Relaxed structures: Rb

The crystal structure of Rb was changed from bcc to I4/mmm, hcp or Fddd. The composition was held, and the atoms and the lattice relaxed within each structure's symmetry.

Rb (Im-3m), relaxed in r2SCAN (VASP):
{"group": "Im-3m", "cell": {"a": 5.74}, "sites": [["Rb", "2a", 0, 0, 0]]}

Rb (Im-3m), relaxed in BEEF-vdW (VASP):
{"group": "Im-3m", "cell": {"a": 5.726}, "sites": [["Rb", "2a", 0, 0, 0]]}

Rb (I4/mmm), relaxed in BEEF-vdW (VASP):
{"group": "I4/mmm", "cell": {"a": 5.767, "c": 5.642}, "sites": [["Rb", "2a", 0, 0, 0]]}

Rb (P63/mmc), relaxed in BEEF-vdW (VASP):
{"group": "P6_3/mmc", "cell": {"a": 5.119, "c": 8.322}, "sites": [["Rb", "2c", "1/3", "2/3", 0.25]]}

Rb (Fddd), unstable to distortion according to a learned potential, relaxed in r2SCAN (VASP) (doubtful):
{"group": "Fddd", "origin": 2, "cell": {"a": 4.915, "b": 17.783, "c": 17.803}, "sites": [["Rb", "16f", 0.125, 0.2545, 0.625]]}

Rb (Fddd), unstable to distortion according to a learned potential, relaxed in PBEsol (VASP):
{"group": "Fddd", "origin": 2, "cell": {"a": 4.781, "b": 17.329, "c": 17.409}, "sites": [["Rb", "16f", 0.125, 0.2554, 0.625]]}

Rb (Fddd), unstable to distortion according to a learned potential, relaxed in BEEF-vdW (VASP):
{"group": "Fddd", "origin": 2, "cell": {"a": 4.92, "b": 17.854, "c": 17.931}, "sites": [["Rb", "16f", 0.125, 0.2553, 0.625]]}
